Relaxed structures: Cs2PdI2F4

Films of Cs2PdI2F4 with (100) faces were cut to different thicknesses. Each has the bulk's composition, and bare surfaces. Indices refer to the conventional cell of the ordered crystal (C2/m). The in-plane lattice was held at the bulk's, and all atoms relaxed.

Cs2PdI2F4 (C2/m), relaxed in PBE (VASP):
{"group": "C2/m", "cell": {"a": 10.88, "b": 7.369, "c": 8.819, "beta": 125.85}, "sites": [["Cs", "4i", 0.0786, 0.5, 0.8391], ["F", "8j", 0.1558, 0.193, 0.1109], ["I", "4i", 0.0226, 0, 0.3555], ["Pd", "2a", 0, 0, 0]]}

The (100) surface of Cs2PdI2F4 (C2/m), 4.4 Å film, relaxed in PBE (VASP):
9
Lattice="8.8204 0 0 0 7.3687 0 0 0 15.7562" pbc="T T F"
F 5.593 2.233 6.533
F 5.593 5.135 6.533
Cs 7.308 0 6.584
I 2.67 3.684 7.839
Pd 5.649 3.684 7.878
I 8.628 3.684 7.918
Cs 3.99 0 9.173
F 5.705 2.233 9.223
F 5.705 5.135 9.223

The (100) surface of Cs2PdI2F4 (C2/m), 8.8 Å film, relaxed in PBE (VASP):
18
Lattice="8.8204 0 0 0 7.3687 0 0 0 20.1772" pbc="T T F"
F 5.78 2.223 6.701
F 5.78 5.146 6.701
I 2.676 3.684 7.26
Cs 7.489 0 7.557
I 8.663 3.684 7.77
Pd 5.849 3.684 8.018
Cs 3.737 0 8.607
F 5.832 2.238 9.388
F 5.832 5.13 9.388
F 2.294 1.446 10.789
F 2.294 5.923 10.789
Cs 4.39 3.684 11.571
Pd 2.277 0 12.159
I 8.284 0 12.408
Cs 0.638 3.684 12.62
I 5.451 0 12.917
F 2.346 1.461 13.477
F 2.346 5.907 13.477

The (100) surface of Cs2PdI2F4 (C2/m), 13.3 Å film, relaxed in PBE (VASP):
27
Lattice="8.8204 0 0 0 7.3687 0 0 0 24.5983" pbc="T T F"
F 5.79 2.216 6.839
F 5.79 5.153 6.839
I 2.69 3.684 7.379
Cs 7.532 0 7.69
I 8.676 3.684 7.901
Pd 5.873 3.684 8.152
Cs 3.783 0 8.628
F 5.872 2.241 9.519
F 5.872 5.128 9.519
F 2.482 1.425 10.924
F 2.482 5.944 10.924
Cs 4.41 3.684 11.72
I 8.286 0 12.072
Pd 2.478 0 12.299
I 5.49 0 12.526
Cs 0.545 3.684 12.878
F 2.473 1.425 13.674
F 2.473 5.944 13.674
F 7.903 2.241 15.079
F 7.903 5.128 15.079
Cs 1.172 0 15.97
Pd 7.903 3.684 16.446
I 5.099 3.684 16.697
Cs 6.243 0 16.908
I 2.265 3.684 17.219
F 7.985 2.216 17.76
F 7.985 5.153 17.76

The (100) surface of Cs2PdI2F4 (C2/m), 17.7 Å film, relaxed in PBE (VASP):
36
Lattice="8.8204 0 0 0 7.3687 0 0 0 29.0194" pbc="T T F"
F 5.454 2.244 6.332
F 5.454 5.124 6.332
Cs 7.165 0 6.553
I 2.389 3.684 7.082
I 8.362 3.684 7.491
Pd 5.553 3.684 7.673
Cs 3.609 0 8.81
F 5.587 2.254 9.049
F 5.587 5.114 9.049
F 2.815 1.441 11.317
F 2.815 5.928 11.317
Cs 4.927 3.684 11.571
I 8.421 0 11.907
I 5.623 0 12.564
Pd 2.806 0 12.692
Cs 1.005 3.684 13.01
F 2.704 1.394 14.073
F 2.704 5.974 14.073
F 7.9 2.29 14.946
F 7.9 5.079 14.946
Cs 0.778 0 16.009
Pd 7.798 3.684 16.327
I 4.981 3.684 16.455
I 2.183 3.684 17.112
Cs 5.677 0 17.448
F 7.789 2.243 17.703
F 7.789 5.125 17.703
F 5.018 1.43 19.97
F 5.018 5.939 19.97
Cs 6.995 3.684 20.209
Pd 5.051 0 21.346
I 2.242 0 21.529
I 8.215 0 21.937
Cs 3.439 3.684 22.467
F 5.15 1.44 22.688
F 5.15 5.929 22.688
